Relaxed structures: HgZn4S5

In HgZn4S5, every Zn atom was replaced by Be or Mg. Each began in the structure of HgZn4S5, and the atoms and the lattice relaxed within its symmetry.

HgZn4S5 (I-4m2), relaxed in r2SCAN (our DFT code):
{"group": "I-4m2", "cell": {"a": 3.865, "c": 27.752}, "sites": [["Hg", "2b", 0, 0, 0.5], ["S", "2d", 0, 0.5, 0.75], ["S", "4f", 0, 0.5, 0.1546], ["S", "4f", 0, 0.5, 0.5597], ["Zn", "4e", 0, 0, 0.1068], ["Zn", "4e", 0, 0, 0.2977]]}

HgZn4S5 (I-4m2), relaxed in PBEsol (our DFT code):
{"group": "I-4m2", "cell": {"a": 3.842, "c": 27.53}, "sites": [["Hg", "2b", 0, 0, 0.5], ["S", "2d", 0, 0.5, 0.75], ["S", "4f", 0, 0.5, 0.1544], ["S", "4f", 0, 0.5, 0.5594], ["Zn", "4e", 0, 0, 0.1066], ["Zn", "4e", 0, 0, 0.2978]]}

HgZn4S5 (I-4m2), relaxed in AM05 (VASP):
{"group": "I-4m2", "cell": {"a": 3.857, "c": 27.616}, "sites": [["Hg", "2b", 0, 0, 0.5], ["S", "2d", 0, 0.5, 0.75], ["S", "4f", 0, 0.5, 0.1544], ["S", "4f", 0, 0.5, 0.5594], ["Zn", "4e", 0, 0, 0.1066], ["Zn", "4e", 0, 0, 0.2978]]}

HgZn4S5 (I-4m2), relaxed in SCAN+rVV10 (VASP):
{"group": "I-4m2", "cell": {"a": 3.842, "c": 27.586}, "sites": [["Hg", "2b", 0, 0, 0.5], ["S", "2d", 0, 0.5, 0.75], ["S", "4f", 0, 0.5, 0.1544], ["S", "4f", 0, 0.5, 0.5596], ["Zn", "4e", 0, 0, 0.1068], ["Zn", "4e", 0, 0, 0.298]]}

HgZn4S5 (I-4m2), relaxed in r2SCAN+D4 (our DFT code):
{"group": "I-4m2", "cell": {"a": 3.85, "c": 27.658}, "sites": [["Hg", "2b", 0, 0, 0.5], ["S", "2d", 0, 0.5, 0.75], ["S", "4f", 0, 0.5, 0.1546], ["S", "4f", 0, 0.5, 0.5597], ["Zn", "4e", 0, 0, 0.1068], ["Zn", "4e", 0, 0, 0.2977]]}

HgZn4S5 (I-4m2), relaxed in HSE06 (our DFT code):
{"group": "I-4m2", "cell": {"a": 3.891, "c": 27.809}, "sites": [["Hg", "2b", 0, 0, 0.5], ["S", "2d", 0, 0.5, 0.75], ["S", "4f", 0, 0.5, 0.1541], ["S", "4f", 0, 0.5, 0.5586], ["Zn", "4e", 0, 0, 0.1061], ["Zn", "4e", 0, 0, 0.2979]]}

HgZn4S5 (I-4m2), relaxed in rev-vdW-DF2 (CP2K):
{"group": "I-4m2", "cell": {"a": 3.9, "c": 27.95}, "sites": [["Hg", "2b", 0, 0, 0.5], ["S", "2d", 0, 0.5, 0.75], ["S", "4f", 0, 0.5, 0.1545], ["S", "4f", 0, 0.5, 0.5599], ["Zn", "4e", 0, 0, 0.1069], ["Zn", "4e", 0, 0, 0.2979]]}

HgBe4S5 (I-4m2), relaxed in PBEsol (our DFT code):
{"group": "I-4m2", "cell": {"a": 3.51, "c": 25.971}, "sites": [["Be", "4e", 0, 0, 0.113], ["Be", "4e", 0, 0, 0.2955], ["Hg", "2b", 0, 0, 0.5], ["S", "2d", 0, 0.5, 0.75], ["S", "4f", 0, 0.5, 0.1589], ["S", "4f", 0, 0.5, 0.5691]]}

HgBe4S5 (I-4m2), relaxed in HSE06 (our DFT code):
{"group": "I-4m2", "cell": {"a": 3.526, "c": 26.071}, "sites": [["Be", "4e", 0, 0, 0.1131], ["Be", "4e", 0, 0, 0.2955], ["Hg", "2b", 0, 0, 0.5], ["S", "2d", 0, 0.5, 0.75], ["S", "4f", 0, 0.5, 0.1589], ["S", "4f", 0, 0.5, 0.569]]}

HgMg4S5 (I-4m2), relaxed in PBEsol (our DFT code):
{"group": "I-4m2", "cell": {"a": 4.046, "c": 28.206}, "sites": [["Hg", "2b", 0, 0, 0.5], ["Mg", "4e", 0, 0, 0.1025], ["Mg", "4e", 0, 0, 0.2992], ["S", "2d", 0, 0.5, 0.75], ["S", "4f", 0, 0.5, 0.1517], ["S", "4f", 0, 0.5, 0.5541]]}

HgMg4S5 (I-4m2), relaxed in AM05 (VASP):
{"group": "I-4m2", "cell": {"a": 4.058, "c": 28.311}, "sites": [["Hg", "2b", 0, 0, 0.5], ["Mg", "4e", 0, 0, 0.1026], ["Mg", "4e", 0, 0, 0.2991], ["S", "2d", 0, 0.5, 0.75], ["S", "4f", 0, 0.5, 0.1518], ["S", "4f", 0, 0.5, 0.5542]]}

HgMg4S5 (I-4m2), relaxed in SCAN+rVV10 (VASP):
{"group": "I-4m2", "cell": {"a": 4.033, "c": 28.186}, "sites": [["Hg", "2b", 0, 0, 0.5], ["Mg", "4e", 0, 0, 0.1029], ["Mg", "4e", 0, 0, 0.299], ["S", "2d", 0, 0.5, 0.75], ["S", "4f", 0, 0.5, 0.1519], ["S", "4f", 0, 0.5, 0.5549]]}

HgMg4S5 (I-4m2), relaxed in r2SCAN+D4 (our DFT code):
{"group": "I-4m2", "cell": {"a": 4.039, "c": 28.296}, "sites": [["Hg", "2b", 0, 0, 0.5], ["Mg", "4e", 0, 0, 0.1031], ["Mg", "4e", 0, 0, 0.299], ["S", "2d", 0, 0.5, 0.75], ["S", "4f", 0, 0.5, 0.152], ["S", "4f", 0, 0.5, 0.555]]}

HgMg4S5 (I-4m2), relaxed in HSE06 (our DFT code):
{"group": "I-4m2", "cell": {"a": 4.053, "c": 28.388}, "sites": [["Hg", "2b", 0, 0, 0.5], ["Mg", "4e", 0, 0, 0.1029], ["Mg", "4e", 0, 0, 0.299], ["S", "2d", 0, 0.5, 0.75], ["S", "4f", 0, 0.5, 0.152], ["S", "4f", 0, 0.5, 0.5546]]}

HgMg4S5 (I-4m2), relaxed in rev-vdW-DF2 (CP2K):
{"group": "I-4m2", "cell": {"a": 4.105, "c": 28.603}, "sites": [["Hg", "2b", 0, 0, 0.5], ["Mg", "4e", 0, 0, 0.1018], ["Mg", "4e", 0, 0, 0.2985], ["S", "2d", 0, 0.5, 0.75], ["S", "4f", 0, 0.5, 0.1516], ["S", "4f", 0, 0.5, 0.5542]]}
